Crystal record: Mg2Sn4Bi3As (Cm)

This crystal was built from MgSn2Sb2 (Cmc21) by replacing Sb by As, then replacing 75% of the As by Bi in an ordered pattern.

Our DFT code relaxed the cell in PBEsol, with our DFT code's soft PAW datasets, plane waves to 420 eV, Gaussian smearing of 0.1 eV. That geometry also served for TASK (VASP). A copy was also relaxed with r2SCAN (VASP).

Computing times, on virtual CPUs of a shared AMD EPYC server
Method | k-points | One run
PBEsol (our DFT code) | 7×5×7 | 2.8 min on 1 CPU
r2SCAN (VASP) | 7×5×7 | not given
TASK (VASP) | 7×5×7 | not given
HSE06 (VASP) | 4×3×4 | not given
One run is the wall time to compute the 10-atom cell from scratch, at fixed geometry with those k-points, plus any analysis of its bands, orbitals and charges, which differs between methods.

TASK is a meta-GGA for band gaps, whose exchange depends strongly on the kinetic energy density, with LDA correlation. The density of states is a broadened average over interpolated bands, and can be 20% or more from the value at the Fermi level itself.

The crystal is monoclinic (Cm). Its primitive cell in fractional coordinates:
a, b, c = 4.699, 6.783, 8.877 Å; α, β, γ = 92.07°, 74.65°, 90°
Mg 0.0982 0.467 0.8036
Mg 0.9089 0.0265 0.1822
Sn 0.3046 0.7285 0.3909
Sn 0.6854 0.0811 0.6292
Sn 0.4952 0.2782 0.0095
Sn 0.5205 0.7898 0.959
As 0.0697 0.078 0.8607
Bi 0.9177 0.5783 0.1646
Bi 0.3107 0.183 0.3787
Bi 0.6892 0.6004 0.6216

Property | Method and value
Formation energy (eV/atom) | PBEsol gives −0.058, r2SCAN gives 0.023
Volume per atom (Å³) | PBEsol gives 27.26, r2SCAN gives 29.35
Density of states within 0.4 eV of E_F (states/eV per atom) | PBEsol gives 0.39, r2SCAN gives 0.31, TASK gives 0.30

It has no band gap in PBEsol, and the states at the Fermi level are mainly Sn p and Bi p.